RhAg2Ga (P4/mmm)

RhAg2Ga was derived from RhCu2Ga (P4/mmm) by replacing Cu by Ag.

r2SCAN: meta-GGA DFT (our DFT code), gave the structure
PBEsol: plane-wave DFT (our DFT code), relaxed for itself

Computing times, on virtual CPUs of a shared AMD EPYC server
Method | k-points | One run
r2SCAN (our DFT code) | 11×11×10 | 45 s on 1 CPU
PBEsol (our DFT code) | 11×11×10 | 33 s on 1 CPU
SCAN (GPAW) | 11×11×10 | not given
HSE06 (our DFT code) | 9×9×8 | 28 s on 4 CPUs
One run is the wall time to compute the 4-atom cell from scratch, at fixed geometry with those k-points, plus any analysis of its bands, orbitals and charges, which differs between methods.

The plasma energy is the unscreened one, from the bands' slopes on the Fermi surface, which was sampled on a fine grid of its own, and not on the k-mesh. It is not the plasmon's energy, which is shifted by transitions between bands. Among metals that have been measured, Drude fits to optical data mostly come within 10% of such values for simple and noble metals. They are up to about 40% lower for transition metals and their compounds, and lower still for strongly correlated ones. The mean over directions is a root mean square, and can be far from the value in any one direction: here the values in the basal plane and along c differ by a factor of up to 1.7. The product ρλ of resistivity and mean free path follows from the Fermi surface alone, which was sampled on a fine grid of its own, and not on the k-mesh. It assumes one mean free path λ for all electrons, and gives neither ρ nor λ by itself. The smaller it is, the less resistivity a thin film's or wire's surfaces add. As a guide to real films it is rough: among metals that have been measured, fits to resistivity against thickness match it for some, and are larger for most, at times tenfold. The mean over directions is a harmonic one, and can be far from the value in any one direction: here the values in the basal plane and along c differ by a factor of up to 2.2.

Property | r2SCAN | PBEsol
Formation energy (eV/atom) | −0.134 | −0.156
Volume per atom (Å³) | 15.53 | 15.17
Drude plasma energy (mean over directions), in eV | 4.49 | 4.64
Resistivity times mean free path, ρλ (mean over directions), in 10⁻¹⁶ Ω m² | 19.8 | 17.6

It has no band gap in r2SCAN. It has none in HSE06 either.

At 0 K, PBEsol finds an imaginary vibration in a supercell of 192 atoms, which may only come from too few k-points, though PBEsol in the program VASP finds no imaginary vibration at the zone centre.

The crystal is tetragonal (P4/mmm). Its primitive cell in extended XYZ format, in Å:
4
Lattice="3.7996 0 0 0 3.7996 0 0 0 4.3026" pbc="T T T"
Ag 0 1.9 2.151
Ag 1.9 0 2.151
Ga 1.9 1.9 0
Rh 0 0 0